Computed properties of Ti3TaAl2N2 (P-3m1)

This crystal was built from Ti3TaAl2N2 (P3m1) by rearranging the Ti and Ta atoms into a pattern of space group P-3m1.

Structure relaxed by r2SCAN in the program VASP. Relaxed separately: the machine-learned potential PET-OMat-S.

Computing times, on virtual CPUs of a shared Intel Xeon server
Method | k-points | One run
r2SCAN (VASP) | 12×12×1 | not given
r2SCAN (GPAW) | 12×12×1 | 37 min on 8 CPUs
PET-OMat-S | n/a | under 1 s on 1 CPU
One run is the wall time to compute the 16-atom cell from scratch, at fixed geometry with those k-points, plus any analysis of its bands, orbitals and charges, which differs between methods.

The density of states is a broadened average over interpolated bands, and can be 20% or more from the value at the Fermi level itself.

Property | r2SCAN | PET-OMat-S
Formation energy (eV/atom) | −1.185 | −1.093
Volume per atom (Å³) | 13.28 | 13.49
Bulk modulus (GPa) | n/a | 157
Density of states within 0.4 eV of E_F (states/eV per atom) | 0.40 | n/a

It has no band gap in r2SCAN, and the states at the Fermi level are mainly Ti d.

At 0 K, PET-OMat-S finds no imaginary vibration in a supercell of 64 atoms.

The crystal is trigonal, P-3m1 (No. 164), with a = 2.984 Å, c = 27.549 Å. Its sites are N 2c (0, 0, 0.2537), 1a (0, 0, 0), 1b (0, 0, 1/2); Al 2d (2/3, 1/3, 0.1233), 2d (1/3, 2/3, 0.3762); Ti 2d (2/3, 1/3, 0.4575), 2d (1/3, 2/3, 0.0427), 2d (2/3, 1/3, 0.2956); Ta 2d (1/3, 2/3, 0.2053).